Relaxed structures: BaCuO2

In BaCuO2, a fraction x of the Cu atoms was replaced by Ag. Every composition used one cell of 12 atoms with 3 of these sites, and the atoms and the lattice relaxed.

BaCuO2 (Cmmm), relaxed in r2SCAN+rVV10:
{"group": "Cmmm", "cell": {"a": 5.588, "b": 5.591, "c": 3.81}, "sites": [["Ba", "2b", 0, 0.5, 0], ["Cu", "2d", 0, 0, 0.5], ["O", "4f", 0.25, 0.25, 0.5]]}

Ba3Cu2AgO6 (C2/m), relaxed in PBEsol:
{"group": "C2/m", "cell": {"a": 9.395, "b": 5.719, "c": 6.834, "beta": 94.55}, "sites": [["Ag", "2a", 0, 0, 0], ["Ba", "2c", 0, 0, 0.5], ["Ba", "4i", 0.1651, 0.5, 0.1679], ["Cu", "4i", 0.1714, 0.5, 0.6601], ["O", "4f", 0.25, 0.25, 0.5], ["O", "8j", 0.0919, 0.2671, 0.82]]}

Ba3Cu2AgO6 (C2/m), relaxed in r2SCAN+rVV10:
{"group": "C2/m", "cell": {"a": 9.425, "b": 5.745, "c": 6.865, "beta": 94.77}, "sites": [["Ag", "2a", 0, 0, 0], ["Ba", "2c", 0, 0, 0.5], ["Ba", "4i", 0.1647, 0.5, 0.1673], ["Cu", "4i", 0.1716, 0.5, 0.6595], ["O", "4f", 0.25, 0.25, 0.5], ["O", "8j", 0.0931, 0.2692, 0.818]]}

Ba3Cu2AgO6 (C2/m), relaxed in HSE06:
{"group": "C2/m", "cell": {"a": 9.452, "b": 5.786, "c": 6.902, "beta": 95.18}, "sites": [["Ag", "2d", 0, 0.5, 0.5], ["Ba", "2b", 0, 0.5, 0], ["Ba", "4i", 0.1649, 0, 0.6669], ["Cu", "4i", 0.1717, 0, 0.1588], ["O", "4e", 0.25, 0.25, 0], ["O", "8j", 0.0941, 0.2281, 0.3156]]}

Ba3CuAg2O6 (C2/m), relaxed in PBEsol:
{"group": "C2/m", "cell": {"a": 9.395, "b": 5.859, "c": 6.917, "beta": 96.48}, "sites": [["Ag", "4i", 0.1619, 0.5, 0.6738], ["Ba", "2c", 0, 0, 0.5], ["Ba", "4i", 0.1681, 0.5, 0.1659], ["Cu", "2a", 0, 0, 0], ["O", "4f", 0.25, 0.25, 0.5], ["O", "8j", 0.0773, 0.2318, 0.8451]]}

Ba3CuAg2O6 (C2/m), relaxed in HSE06:
{"group": "C2/m", "cell": {"a": 9.466, "b": 5.926, "c": 6.99, "beta": 96.95}, "sites": [["Ag", "4i", 0.1619, 0, 0.1744], ["Ba", "2b", 0, 0.5, 0], ["Ba", "4i", 0.1684, 0, 0.6665], ["Cu", "2d", 0, 0.5, 0.5], ["O", "4e", 0.25, 0.25, 0], ["O", "8j", 0.076, 0.2751, 0.3497]]}

BaAgO2 (Cmmm), relaxed in PBEsol:
{"group": "Cmmm", "cell": {"a": 5.984, "b": 5.987, "c": 3.634}, "sites": [["Ag", "2d", 0, 0, 0.5], ["Ba", "2b", 0, 0.5, 0], ["O", "4f", 0.25, 0.25, 0.5]]}

BaAgO2 (Cmmm), relaxed in r2SCAN+rVV10:
{"group": "Cmmm", "cell": {"a": 6.02, "b": 6.022, "c": 3.635}, "sites": [["Ag", "2d", 0, 0, 0.5], ["Ba", "2b", 0, 0.5, 0], ["O", "4f", 0.25, 0.25, 0.5]]}
